Relaxed structures: BaCa3Ge8

A uniaxial stress strained BaCa3Ge8 along [0001]. Positive strain is tensile. Indices refer to the conventional cell of the ordered crystal (R32). On the cubic axes of the simpler crystal in which Ca and Ba aren't told apart, [0001] is of the type <111>. The atoms and the rest of the lattice relaxed, so that the only stress is the imposed one.

BaCa3Ge8 (R32), relaxed in N12 (VASP):
{"group": "R32", "cell": {"a": 9.486, "c": 11.162}, "sites": [["Ba", "3a", 0, 0, 0], ["Ca", "9e", 0, 0.7464, 0.5], ["Ge", "6c", 0, 0, 0.3206], ["Ge", "18f", 0.0515, 0.4606, 0.3948]]}

BaCa3Ge8 (R32), relaxed in LDA (GPAW):
{"group": "R32", "cell": {"a": 9.414, "c": 11.071}, "sites": [["Ba", "3b", 0, 0, 0.5], ["Ca", "9d", 0, 0.7481, 0], ["Ge", "6c", 0, 0, 0.18], ["Ge", "18f", 0.0497, 0.4617, 0.8941]]}

BaCa3Ge8 (R32), -1.5% uniaxial strain along [0001], relaxed in r2SCAN (our DFT code):
{"group": "R32", "cell": {"a": 9.576, "c": 11.109}, "sites": [["Ba", "3a", 0, 0, 0], ["Ca", "9e", 0, 0.7499, 0.5], ["Ge", "6c", 0, 0, 0.3164], ["Ge", "18f", 0.0511, 0.4607, 0.3942]]}

BaCa3Ge8 (R32), -1.5% uniaxial strain along [0001], relaxed in PBEsol (our DFT code):
{"group": "R32", "cell": {"a": 9.526, "c": 11.028}, "sites": [["Ba", "3b", 0, 0, 0.5], ["Ca", "9d", 0, 0.7478, 0], ["Ge", "6c", 0, 0, 0.1802], ["Ge", "18f", 0.0504, 0.4618, 0.8935]]}

BaCa3Ge8 (R32), -1.5% uniaxial strain along [0001], relaxed in LDA (GPAW):
{"group": "R32", "cell": {"a": 9.449, "c": 10.906}, "sites": [["Ba", "3a", 0, 0, 0], ["Ca", "9e", 0, 0.7472, 0.5], ["Ge", "6c", 0, 0, 0.3209], ["Ge", "18f", 0.0504, 0.4623, 0.3931]]}

BaCa3Ge8 (R32), -1.5% uniaxial strain along [0001], relaxed in HISS (our DFT code):
{"group": "R32", "cell": {"a": 9.546, "c": 11.116}, "sites": [["Ba", "3a", 0, 0, 0], ["Ca", "9e", 0, 0.7508, 0.5], ["Ge", "6c", 0, 0, 0.3137], ["Ge", "18f", 0.0506, 0.4596, 0.3948]]}

BaCa3Ge8 (R32), -3% uniaxial strain along [0001], relaxed in r2SCAN (our DFT code):
{"group": "R32", "cell": {"a": 9.61, "c": 10.939}, "sites": [["Ba", "3a", 0, 0, 0], ["Ca", "9e", 0, 0.7493, 0.5], ["Ge", "6c", 0, 0, 0.3172], ["Ge", "18f", 0.0516, 0.4613, 0.3933]]}

BaCa3Ge8 (R32), -3% uniaxial strain along [0001], relaxed in PBEsol (our DFT code):
{"group": "R32", "cell": {"a": 9.562, "c": 10.86}, "sites": [["Ba", "3b", 0, 0, 0.5], ["Ca", "9d", 0, 0.7466, 0], ["Ge", "6c", 0, 0, 0.1791], ["Ge", "18f", 0.051, 0.4623, 0.8925]]}

BaCa3Ge8 (R32), -3% uniaxial strain along [0001], relaxed in LDA (GPAW):
{"group": "R32", "cell": {"a": 9.483, "c": 10.74}, "sites": [["Ba", "3b", 0, 0, 0.5], ["Ca", "9d", 0, 0.7459, 0], ["Ge", "6c", 0, 0, 0.1777], ["Ge", "18f", 0.0511, 0.4628, 0.8922]]}

BaCa3Ge8 (R32), -3% uniaxial strain along [0001], relaxed in HISS (our DFT code):
{"group": "R32", "cell": {"a": 9.58, "c": 10.947}, "sites": [["Ba", "3a", 0, 0, 0], ["Ca", "9e", 0, 0.7504, 0.5], ["Ge", "6c", 0, 0, 0.3145], ["Ge", "18f", 0.0512, 0.4603, 0.3938]]}

BaCa3Ge8 (R32), -4.5% uniaxial strain along [0001], relaxed in r2SCAN (our DFT code):
{"group": "R32", "cell": {"a": 9.646, "c": 10.77}, "sites": [["Ba", "3a", 0, 0, 0], ["Ca", "9e", 0, 0.7477, 0.5], ["Ge", "6c", 0, 0, 0.3186], ["Ge", "18f", 0.0523, 0.462, 0.3922]]}

BaCa3Ge8 (R32), -4.5% uniaxial strain along [0001], relaxed in PBEsol (our DFT code):
{"group": "R32", "cell": {"a": 9.6, "c": 10.692}, "sites": [["Ba", "3a", 0, 0, 0], ["Ca", "9e", 0, 0.7451, 0.5], ["Ge", "6c", 0, 0, 0.3224], ["Ge", "18f", 0.0519, 0.4628, 0.3916]]}

BaCa3Ge8 (R32), -4.5% uniaxial strain along [0001], relaxed in N12 (VASP):
{"group": "R32", "cell": {"a": 9.592, "c": 10.66}, "sites": [["Ba", "3b", 0, 0, 0.5], ["Ca", "9d", 0, 0.7414, 0], ["Ge", "6c", 0, 0, 0.1748], ["Ge", "18f", 0.054, 0.4621, 0.8919]]}

BaCa3Ge8 (R32), -4.5% uniaxial strain along [0001], relaxed in LDA (GPAW):
{"group": "R32", "cell": {"a": 9.522, "c": 10.574}, "sites": [["Ba", "3a", 0, 0, 0], ["Ca", "9e", 0, 0.7443, 0.5], ["Ge", "6c", 0, 0, 0.3237], ["Ge", "18f", 0.052, 0.4632, 0.3911]]}

BaCa3Ge8 (R32), -4.5% uniaxial strain along [0001], relaxed in HISS (our DFT code):
{"group": "R32", "cell": {"a": 9.615, "c": 10.777}, "sites": [["Ba", "3b", 0, 0, 0.5], ["Ca", "9d", 0, 0.7497, 0], ["Ge", "6c", 0, 0, 0.1846], ["Ge", "18f", 0.0519, 0.4609, 0.8929]]}

BaCa3Ge8 (R32), -4.5% uniaxial strain along [0001], other dimensions held, relaxed in r2SCAN (our DFT code):
{"group": "R32", "cell": {"a": 9.543, "c": 10.77}, "sites": [["Ba", "3a", 0, 0, 0], ["Ca", "9e", 0, 0.7473, 0.5], ["Ge", "6c", 0, 0, 0.3188], ["Ge", "18f", 0.0519, 0.4618, 0.3926]]}

BaCa3Ge8 (R32), -4.5% uniaxial strain along [0001], other dimensions held, relaxed in PBEsol (our DFT code):
{"group": "R32", "cell": {"a": 9.493, "c": 10.692}, "sites": [["Ba", "3a", 0, 0, 0], ["Ca", "9e", 0, 0.7448, 0.5], ["Ge", "6c", 0, 0, 0.3227], ["Ge", "18f", 0.0514, 0.4626, 0.392]]}

BaCa3Ge8 (R32), -4.5% uniaxial strain along [0001], other dimensions held, relaxed in LDA (GPAW):
{"group": "R32", "cell": {"a": 9.414, "c": 10.574}, "sites": [["Ba", "3b", 0, 0, 0.5], ["Ca", "9d", 0, 0.744, 0], ["Ge", "6c", 0, 0, 0.1758], ["Ge", "18f", 0.0515, 0.4631, 0.8916]]}

BaCa3Ge8 (R32), -4.5% uniaxial strain along [0001], other dimensions held, relaxed in HISS (our DFT code):
{"group": "R32", "cell": {"a": 9.516, "c": 10.777}, "sites": [["Ba", "3a", 0, 0, 0], ["Ca", "9e", 0, 0.7492, 0.5], ["Ge", "6c", 0, 0, 0.3157], ["Ge", "18f", 0.0514, 0.4608, 0.3932]]}
